Relaxed structures: In4Ga2Te3Se3

Hydrostatic pressure was applied to In4Ga2Te3Se3. The atoms and the lattice relaxed at each pressure.

In4Ga2Te3Se3 (P3m1), relaxed in r2SCAN+D4 (VASP):
{"group": "P3m1", "cell": {"a": 4.096, "c": 25.695}, "sites": [["Ga", "1a", 0, 0, 0.0031], ["Ga", "1b", "1/3", "2/3", 0.7682], ["In", "1a", 0, 0, 0.1044], ["In", "1b", "1/3", "2/3", 0.6664], ["In", "1c", "2/3", "1/3", 0.3403], ["In", "1c", "2/3", "1/3", 0.4491], ["Se", "1a", 0, 0, 0.6189], ["Se", "1b", "1/3", "2/3", 0.2925], ["Se", "1b", "1/3", "2/3", 0.4966], ["Te", "1a", 0, 0, 0.8169], ["Te", "1c", "2/3", "1/3", 0.1624], ["Te", "1c", "2/3", "1/3", 0.9542]]}

In4Ga2Te3Se3 (P3m1), at 2 GPa, relaxed in HSE06+D3 (VASP):
{"group": "P3m1", "cell": {"a": 4.036, "c": 24.692}, "sites": [["Ga", "1a", 0, 0, 0.0015], ["Ga", "1b", "1/3", "2/3", 0.7703], ["In", "1a", 0, 0, 0.1062], ["In", "1b", "1/3", "2/3", 0.6651], ["In", "1c", "2/3", "1/3", 0.3383], ["In", "1c", "2/3", "1/3", 0.4502], ["Se", "1a", 0, 0, 0.6156], ["Se", "1b", "1/3", "2/3", 0.2884], ["Se", "1b", "1/3", "2/3", 0.4996], ["Te", "1a", 0, 0, 0.8212], ["Te", "1c", "2/3", "1/3", 0.1665], ["Te", "1c", "2/3", "1/3", 0.9503]]}

In4Ga2Te3Se3 (P3m1), at 2 GPa, relaxed in rev-vdW-DF2 (VASP):
{"group": "P3m1", "cell": {"a": 4.063, "c": 24.494}, "sites": [["Ga", "1a", 0, 0, 0.0007], ["Ga", "1b", "1/3", "2/3", 0.7707], ["In", "1a", 0, 0, 0.1065], ["In", "1b", "1/3", "2/3", 0.6644], ["In", "1c", "2/3", "1/3", 0.3382], ["In", "1c", "2/3", "1/3", 0.4514], ["Se", "1a", 0, 0, 0.6129], ["Se", "1b", "1/3", "2/3", 0.2861], ["Se", "1b", "1/3", "2/3", 0.5027], ["Te", "1a", 0, 0, 0.8229], ["Te", "1c", "2/3", "1/3", 0.1686], ["Te", "1c", "2/3", "1/3", 0.948]]}

In4Ga2Te3Se3 (P3m1), at 2 GPa, relaxed in r2SCAN+D3(BJ) (VASP):
{"group": "P3m1", "cell": {"a": 4.034, "c": 24.644}, "sites": [["Ga", "1a", 0, 0, 0.0012], ["Ga", "1b", "1/3", "2/3", 0.77], ["In", "1a", 0, 0, 0.1056], ["In", "1b", "1/3", "2/3", 0.6651], ["In", "1c", "2/3", "1/3", 0.3389], ["In", "1c", "2/3", "1/3", 0.4508], ["Se", "1a", 0, 0, 0.615], ["Se", "1b", "1/3", "2/3", 0.2883], ["Se", "1b", "1/3", "2/3", 0.5008], ["Te", "1a", 0, 0, 0.8209], ["Te", "1c", "2/3", "1/3", 0.1666], ["Te", "1c", "2/3", "1/3", 0.9499]]}

In4Ga2Te3Se3 (P3m1), at 2 GPa, relaxed in r2SCAN+D4 (VASP):
{"group": "P3m1", "cell": {"a": 4.039, "c": 24.718}, "sites": [["Ga", "1a", 0, 0, 0.0014], ["Ga", "1b", "1/3", "2/3", 0.7697], ["In", "1a", 0, 0, 0.1055], ["In", "1b", "1/3", "2/3", 0.6651], ["In", "1c", "2/3", "1/3", 0.339], ["In", "1c", "2/3", "1/3", 0.4507], ["Se", "1a", 0, 0, 0.6152], ["Se", "1b", "1/3", "2/3", 0.2886], ["Se", "1b", "1/3", "2/3", 0.5006], ["Te", "1a", 0, 0, 0.8206], ["Te", "1c", "2/3", "1/3", 0.1663], ["Te", "1c", "2/3", "1/3", 0.9503]]}

In4Ga2Te3Se3 (P3m1), at 4 GPa, relaxed in HSE06+D3 (VASP):
{"group": "P3m1", "cell": {"a": 3.984, "c": 24.128}, "sites": [["Ga", "1a", 0, 0, 0.0005], ["Ga", "1b", "1/3", "2/3", 0.7712], ["In", "1a", 0, 0, 0.1066], ["In", "1b", "1/3", "2/3", 0.6646], ["In", "1c", "2/3", "1/3", 0.3377], ["In", "1c", "2/3", "1/3", 0.451], ["Se", "1a", 0, 0, 0.6133], ["Se", "1b", "1/3", "2/3", 0.286], ["Se", "1b", "1/3", "2/3", 0.5021], ["Te", "1a", 0, 0, 0.8234], ["Te", "1c", "2/3", "1/3", 0.1688], ["Te", "1c", "2/3", "1/3", 0.9478]]}

In4Ga2Te3Se3 (P3m1), at 4 GPa, relaxed in rev-vdW-DF2 (VASP):
{"group": "P3m1", "cell": {"a": 4.007, "c": 24.061}, "sites": [["Ga", "1a", 0, 0, 0.0001], ["Ga", "1b", "1/3", "2/3", 0.7713], ["In", "1a", 0, 0, 0.1067], ["In", "1b", "1/3", "2/3", 0.6643], ["In", "1c", "2/3", "1/3", 0.3378], ["In", "1c", "2/3", "1/3", 0.4518], ["Se", "1a", 0, 0, 0.6112], ["Se", "1b", "1/3", "2/3", 0.2842], ["Se", "1b", "1/3", "2/3", 0.5046], ["Te", "1a", 0, 0, 0.8247], ["Te", "1c", "2/3", "1/3", 0.1704], ["Te", "1c", "2/3", "1/3", 0.9461]]}

In4Ga2Te3Se3 (P3m1), at 4 GPa, relaxed in r2SCAN+D3(BJ) (VASP):
{"group": "P3m1", "cell": {"a": 3.986, "c": 24.162}, "sites": [["Ga", "1a", 0, 0, 0.0006], ["Ga", "1b", "1/3", "2/3", 0.7707], ["In", "1a", 0, 0, 0.106], ["In", "1b", "1/3", "2/3", 0.6647], ["In", "1c", "2/3", "1/3", 0.3383], ["In", "1c", "2/3", "1/3", 0.4513], ["Se", "1a", 0, 0, 0.6131], ["Se", "1b", "1/3", "2/3", 0.2863], ["Se", "1b", "1/3", "2/3", 0.5027], ["Te", "1a", 0, 0, 0.8228], ["Te", "1c", "2/3", "1/3", 0.1686], ["Te", "1c", "2/3", "1/3", 0.9481]]}

In4Ga2Te3Se3 (P3m1), at 4 GPa, relaxed in r2SCAN+D4 (VASP):
{"group": "P3m1", "cell": {"a": 3.99, "c": 24.218}, "sites": [["Ga", "1a", 0, 0, 0.0005], ["Ga", "1b", "1/3", "2/3", 0.7707], ["In", "1a", 0, 0, 0.1058], ["In", "1b", "1/3", "2/3", 0.6649], ["In", "1c", "2/3", "1/3", 0.3385], ["In", "1c", "2/3", "1/3", 0.4513], ["Se", "1a", 0, 0, 0.6134], ["Se", "1b", "1/3", "2/3", 0.2865], ["Se", "1b", "1/3", "2/3", 0.5026], ["Te", "1a", 0, 0, 0.8227], ["Te", "1c", "2/3", "1/3", 0.1682], ["Te", "1c", "2/3", "1/3", 0.9481]]}

In4Ga2Te3Se3 (P3m1), at 8 GPa, relaxed in HSE06+D3 (VASP):
{"group": "P3m1", "cell": {"a": 3.899, "c": 23.536}, "sites": [["Ga", "1a", 0, 0, 0.9997], ["Ga", "1b", "1/3", "2/3", 0.7718], ["In", "1a", 0, 0, 0.1067], ["In", "1b", "1/3", "2/3", 0.6643], ["In", "1c", "2/3", "1/3", 0.3375], ["In", "1c", "2/3", "1/3", 0.4517], ["Se", "1a", 0, 0, 0.6107], ["Se", "1b", "1/3", "2/3", 0.2834], ["Se", "1b", "1/3", "2/3", 0.505], ["Te", "1a", 0, 0, 0.8258], ["Te", "1c", "2/3", "1/3", 0.1714], ["Te", "1c", "2/3", "1/3", 0.9451]]}

In4Ga2Te3Se3 (P3m1), at 8 GPa, relaxed in rev-vdW-DF2 (VASP):
{"group": "P3m1", "cell": {"a": 3.912, "c": 23.571}, "sites": [["Ga", "1a", 0, 0, 0.9996], ["Ga", "1b", "1/3", "2/3", 0.7718], ["In", "1a", 0, 0, 0.1065], ["In", "1b", "1/3", "2/3", 0.6645], ["In", "1c", "2/3", "1/3", 0.3379], ["In", "1c", "2/3", "1/3", 0.452], ["Se", "1a", 0, 0, 0.609], ["Se", "1b", "1/3", "2/3", 0.2818], ["Se", "1b", "1/3", "2/3", 0.5069], ["Te", "1a", 0, 0, 0.8268], ["Te", "1c", "2/3", "1/3", 0.1725], ["Te", "1c", "2/3", "1/3", 0.9438]]}

In4Ga2Te3Se3 (P3m1), at 8 GPa, relaxed in r2SCAN+D3(BJ) (VASP):
{"group": "P3m1", "cell": {"a": 3.902, "c": 23.596}, "sites": [["Ga", "1a", 0, 0, 0.9997], ["Ga", "1b", "1/3", "2/3", 0.7714], ["In", "1a", 0, 0, 0.1059], ["In", "1b", "1/3", "2/3", 0.6647], ["In", "1c", "2/3", "1/3", 0.3382], ["In", "1c", "2/3", "1/3", 0.4519], ["Se", "1a", 0, 0, 0.6109], ["Se", "1b", "1/3", "2/3", 0.2838], ["Se", "1b", "1/3", "2/3", 0.5053], ["Te", "1a", 0, 0, 0.8251], ["Te", "1c", "2/3", "1/3", 0.1708], ["Te", "1c", "2/3", "1/3", 0.9454]]}

In4Ga2Te3Se3 (P3m1), at 8 GPa, relaxed in r2SCAN+D4 (VASP):
{"group": "P3m1", "cell": {"a": 3.907, "c": 23.631}, "sites": [["Ga", "1a", 0, 0, 0.9995], ["Ga", "1b", "1/3", "2/3", 0.7715], ["In", "1a", 0, 0, 0.1057], ["In", "1b", "1/3", "2/3", 0.6649], ["In", "1c", "2/3", "1/3", 0.3382], ["In", "1c", "2/3", "1/3", 0.4519], ["Se", "1a", 0, 0, 0.6112], ["Se", "1b", "1/3", "2/3", 0.284], ["Se", "1b", "1/3", "2/3", 0.5052], ["Te", "1a", 0, 0, 0.825], ["Te", "1c", "2/3", "1/3", 0.1705], ["Te", "1c", "2/3", "1/3", 0.9454]]}
